Relaxed structures: Sn3SSe2

Shear strain was applied to Sn3SSe2 between [100] and [001]. The strain is the decrease of the right angle between them, in hundredths of a radian. Only the atoms relaxed in the strained cells.

Sn3SSe2 (Cmmm), +1.2% shear strain between [100] and [001], relaxed in PBEsol (VASP):
{"group": "C2/m", "cell": {"a": 5.888, "b": 17.682, "c": 5.89, "beta": 90.69}, "sites": [["S", "4g", 0, 0.1664, 0], ["Se", "2b", 0, 0.5, 0], ["Se", "2c", 0, 0, 0.5], ["Se", "4h", 0, 0.3328, 0.5], ["Sn", "2a", 0, 0, 0], ["Sn", "2d", 0, 0.5, 0.5], ["Sn", "4g", 0, 0.329, 0], ["Sn", "4h", 0, 0.1661, 0.5]]}

Sn3SSe2 (Cmmm), +2.4% shear strain between [100] and [001], relaxed in PBEsol (VASP):
{"group": "C2/m", "cell": {"a": 5.889, "b": 17.682, "c": 5.891, "beta": 91.38}, "sites": [["S", "4g", 0, 0.1664, 0], ["Se", "2b", 0, 0.5, 0], ["Se", "2c", 0, 0, 0.5], ["Se", "4h", 0, 0.3328, 0.5], ["Sn", "2a", 0, 0, 0], ["Sn", "2d", 0, 0.5, 0.5], ["Sn", "4g", 0, 0.329, 0], ["Sn", "4h", 0, 0.1661, 0.5]]}

Sn3SSe2 (Cmmm), +3.6% shear strain between [100] and [001], relaxed in PBEsol (VASP):
{"group": "C2/m", "cell": {"a": 5.889, "b": 17.682, "c": 5.891, "beta": 92.06}, "sites": [["S", "4g", 0, 0.1664, 0], ["Se", "2b", 0, 0.5, 0], ["Se", "2c", 0, 0, 0.5], ["Se", "4h", 0, 0.3328, 0.5], ["Sn", "2a", 0, 0, 0], ["Sn", "2d", 0, 0.5, 0.5], ["Sn", "4g", 0, 0.329, 0], ["Sn", "4h", 0, 0.1661, 0.5]]}
